Relaxed structures: AgCl

In AgCl, every Ag atom was replaced by K, Cu or Au. Each began in the structure of AgCl, and the atoms and the lattice relaxed within its symmetry.

AuCl (Fm-3m), unstable to distortion according to a learned potential, relaxed in PBEsol (VASP):
{"group": "Fm-3m", "cell": {"a": 5.437}, "sites": [["Au", "4a", 0, 0, 0], ["Cl", "4b", 0, 0, 0.5]]}
